Relaxed structures: CuRh2O4

One point defect at a time was put into CuRh2O4: Cu vacancy; Rh vacancy. The perfect cell has 28 atoms. Its lattice was held, and the atoms relaxed.

CuRh2O4 (Fd-3m), spin-polarized, relaxed in r2SCAN+D3(BJ):
{"group": "Fd-3m", "origin": 2, "cell": {"a": 8.48}, "sites": [["Cu", "8a", 0.125, 0.125, 0.125], ["O", "32e", 0.0107, 0.0107, 0.7393], ["Rh", "16d", 0, 0, 0.5]]}

A neutral Cu vacancy in CuRh2O4 (Fd-3m), 28-atom cell, spin-polarized, relaxed in r2SCAN:
{"group": "P-4m2", "cell": {"a": 6.015, "c": 8.506}, "sites": [["Cu", "1a", 0, 0, 0], ["Cu", "2g", 0, 0.5, 0.7469], ["O", "4j", 0, 0.2296, 0.6106], ["O", "4j", 0, 0.2714, 0.1314], ["O", "4k", 0.2121, 0.5, 0.3529], ["O", "4k", 0.2736, 0.5, 0.8812], ["Rh", "4j", 0, 0.2498, 0.3723], ["Rh", "4k", 0.2491, 0.5, 0.1227]]}

A neutral Cu vacancy in CuRh2O4 (Fd-3m), 28-atom cell, spin-polarized, relaxed in PBEsol (doubtful):
{"group": "P-4m2", "cell": {"a": 5.987, "c": 8.466}, "sites": [["Cu", "1a", 0, 0, 0], ["Cu", "2g", 0, 0.5, 0.7505], ["O", "4j", 0, 0.2337, 0.6099], ["O", "4j", 0, 0.2713, 0.1301], ["O", "4k", 0.208, 0.5, 0.3502], ["O", "4k", 0.274, 0.5, 0.8795], ["Rh", "4j", 0, 0.2459, 0.3713], ["Rh", "4k", 0.2488, 0.5, 0.1204]]}

A neutral Cu vacancy in CuRh2O4 (Fd-3m), 28-atom cell, spin-polarized, relaxed in r2SCAN+D3(BJ):
{"group": "P-4m2", "cell": {"a": 5.996, "c": 8.48}, "sites": [["Cu", "1a", 0, 0, 0], ["Cu", "2g", 0, 0.5, 0.7464], ["O", "4j", 0, 0.2304, 0.6109], ["O", "4j", 0, 0.271, 0.1313], ["O", "4k", 0.2137, 0.5, 0.3539], ["O", "4k", 0.2729, 0.5, 0.8811], ["Rh", "4j", 0, 0.2499, 0.3724], ["Rh", "4k", 0.2494, 0.5, 0.1229]]}

A neutral Rh vacancy in CuRh2O4 (Fd-3m), 28-atom cell, spin-polarized, relaxed in r2SCAN:
{"group": "P2/m", "cell": {"a": 6.015, "b": 6.015, "c": 8.506, "beta": 90.0}, "sites": [["Cu", "2m", 0.2569, 0, 0.6335], ["Cu", "2n", 0.2504, 0.5, 0.8904], ["O", "2m", 0.0215, 0, 0.241], ["O", "2m", 0.4642, 0, 0.2641], ["O", "2n", 0.0261, 0.5, 0.2608], ["O", "2n", 0.4839, 0.5, 0.2588], ["O", "4o", 0.2267, 0.2394, 0.0195], ["O", "4o", 0.2497, 0.2735, 0.4895], ["Rh", "1a", 0, 0, 0], ["Rh", "1f", 0, 0.5, 0.5], ["Rh", "1h", 0.5, 0.5, 0.5], ["Rh", "4o", 0.2542, 0.2471, 0.2472]]}

A neutral Rh vacancy in CuRh2O4 (Fd-3m), 28-atom cell, spin-polarized, relaxed in PBEsol (doubtful):
{"group": "P2/m", "cell": {"a": 5.987, "b": 5.987, "c": 8.466, "beta": 90.0}, "sites": [["Cu", "2m", 0.253, 0, 0.6309], ["Cu", "2n", 0.2463, 0.5, 0.8861], ["O", "2m", 0.0234, 0, 0.2399], ["O", "2m", 0.4669, 0, 0.2652], ["O", "2n", 0.0322, 0.5, 0.2622], ["O", "2n", 0.4886, 0.5, 0.2588], ["O", "4o", 0.2239, 0.2407, 0.0192], ["O", "4o", 0.2489, 0.274, 0.4868], ["Rh", "1a", 0, 0, 0], ["Rh", "1f", 0, 0.5, 0.5], ["Rh", "1h", 0.5, 0.5, 0.5], ["Rh", "4o", 0.2593, 0.2458, 0.2453]]}

A neutral Rh vacancy in CuRh2O4 (Fd-3m), 28-atom cell, spin-polarized, relaxed in r2SCAN+D3(BJ):
{"group": "P2/m", "cell": {"a": 5.996, "b": 5.996, "c": 8.48, "beta": 90.0}, "sites": [["Cu", "2m", 0.2563, 0, 0.6335], ["Cu", "2n", 0.2502, 0.5, 0.8896], ["O", "2m", 0.0217, 0, 0.2411], ["O", "2m", 0.4657, 0, 0.2631], ["O", "2n", 0.0257, 0.5, 0.2604], ["O", "2n", 0.4849, 0.5, 0.2586], ["O", "4o", 0.2277, 0.2394, 0.0187], ["O", "4o", 0.2497, 0.2727, 0.4896], ["Rh", "1a", 0, 0, 0], ["Rh", "1f", 0, 0.5, 0.5], ["Rh", "1h", 0.5, 0.5, 0.5], ["Rh", "4o", 0.2549, 0.2471, 0.2468]]}
